Relaxed structures: Sn2S3Te

One point defect at a time was put into Sn2S3Te: S vacancy (site 2 of 2); O interstitial. The perfect cell has 24 atoms. Its lattice was held, and the atoms relaxed.

Sn2S3Te (Ima2), relaxed in r2SCAN:
{"group": "Ima2", "cell": {"a": 7.844, "b": 10.677, "c": 7.514}, "sites": [["S", "4b", 0.25, 0.007, 0.0065], ["S", "8c", 0.0201, 0.2428, 0.2426], ["Sn", "4a", 0, 0, 0.2411], ["Sn", "4b", 0.25, 0.2499, 0.4964], ["Te", "4b", 0.25, 0.5202, 0.021]]}

A neutral S vacancy (site 2 of 2) in Sn2S3Te (Ima2), 24-atom cell, relaxed in r2SCAN:
23
Lattice="0 0 7.5137 -7.8444 0 0 0 -10.6774 0" pbc="T T T"
Sn -5.819 -2.605 0.025
Sn -7.617 -5.283 1.711
S -7.723 -2.674 1.789
S -3.717 -8.146 1.896
S -4.179 -2.598 1.946
S -0.208 -7.844 1.987
Sn -3.817 -5.274 2.312
Te -5.928 -10.433 3.594
Te -1.901 -0.479 3.603
Sn -1.976 -8.412 3.686
Sn -6.028 -2.633 3.74
S -6.392 -5.169 3.842
S -3.73 -8.076 5.526
S -0.233 -8.069 5.631
S -4.119 -2.608 5.636
Sn -3.932 -0.038 5.653
Sn -7.814 -10.658 5.755
S -7.691 -2.546 5.766
S -5.822 -10.66 7.443
S -1.973 -10.59 7.425
Te -1.92 -5.115 7.44
Sn -2.02 -7.993 7.512
Te -5.535 -5.568 7.452

A neutral S vacancy (site 2 of 2) in Sn2S3Te (Ima2), 24-atom cell, relaxed in PBEsol:
23
Lattice="0 0 7.4315 -7.6313 0 0 0 -10.636 0" pbc="T T T"
Sn -5.65 -2.624 0.031
Sn -7.41 -5.274 1.689
S -7.566 -2.678 1.792
S -3.712 -8.106 1.888
S -3.996 -2.592 1.94
S -0.179 -7.817 1.953
Sn -3.69 -5.269 2.334
Te -5.781 -10.368 3.499
Te -1.816 -0.506 3.491
Sn -1.941 -8.39 3.652
Sn -5.853 -2.615 3.719
S -6.152 -5.168 3.824
S -3.711 -8.021 5.458
S -0.2 -8.014 5.566
S -3.942 -2.615 5.571
Sn -3.822 -0.038 5.591
Sn -7.604 -10.608 5.715
S -7.537 -2.554 5.711
Te -5.321 -5.571 7.335
Te -1.888 -5.045 7.286
S -5.665 -10.634 7.413
S -1.94 -10.53 7.385
Sn -2.003 -7.916 7.42

A neutral O interstitial in Sn2S3Te (Ima2), 24-atom cell, relaxed in r2SCAN:
25
Lattice="0 0 7.5137 -7.8444 0 0 0 -10.6774 0" pbc="T T T"
Te -1.883 -5.151 0.046
Sn -1.883 -8.012 0.093
O -5.805 -5.658 1.298
S -7.563 -2.836 1.893
S -4.046 -2.836 1.893
S -3.708 -7.926 2.014
S -0.057 -7.926 2.014
Sn -7.729 -5.374 2.197
Sn -3.881 -5.374 2.197
Te -5.805 -10.363 3.596
Te -1.883 -0.18 3.57
Sn -1.883 -8.029 3.842
Sn -5.805 -2.521 3.751
S -1.883 -5.446 3.924
S -5.805 -5.104 4.056
S -7.67 -2.502 5.61
S -3.94 -2.502 5.61
Sn -7.774 -10.651 5.707
Sn -3.835 -10.651 5.707
S -3.691 -8.09 5.744
S -0.074 -8.09 5.744
Te -5.805 -5.498 6.76
Sn -5.805 -2.708 7.407
S -1.883 -10.585 7.493
S -5.805 -0.131 7.481

A neutral O interstitial in Sn2S3Te (Ima2), 24-atom cell, relaxed in PBEsol:
25
Lattice="0 0 7.4315 -7.6313 0 0 0 -10.636 0" pbc="T T T"
S -1.832 -10.559 0.026
S -5.647 -0.14 0.011
Sn -1.832 -7.978 0.116
O -5.647 -5.659 1.259
S -7.414 -2.8 1.858
S -3.88 -2.8 1.858
S -3.652 -7.91 2.008
S -0.011 -7.91 2.008
Sn -7.548 -5.343 2.181
Sn -3.746 -5.343 2.181
Te -5.647 -10.273 3.506
Te -1.832 -0.21 3.471
Sn -5.647 -2.47 3.697
Sn -1.832 -8.022 3.819
S -1.832 -5.421 3.946
S -5.647 -5.065 4.011
S -7.513 -2.509 5.536
S -3.782 -2.509 5.536
Sn -7.564 -10.615 5.663
Sn -3.73 -10.615 5.663
S -3.647 -8.046 5.697
S -0.016 -8.046 5.697
Te -5.647 -5.507 6.631
Sn -5.647 -2.72 7.326
Te -1.832 -5.114 7.419
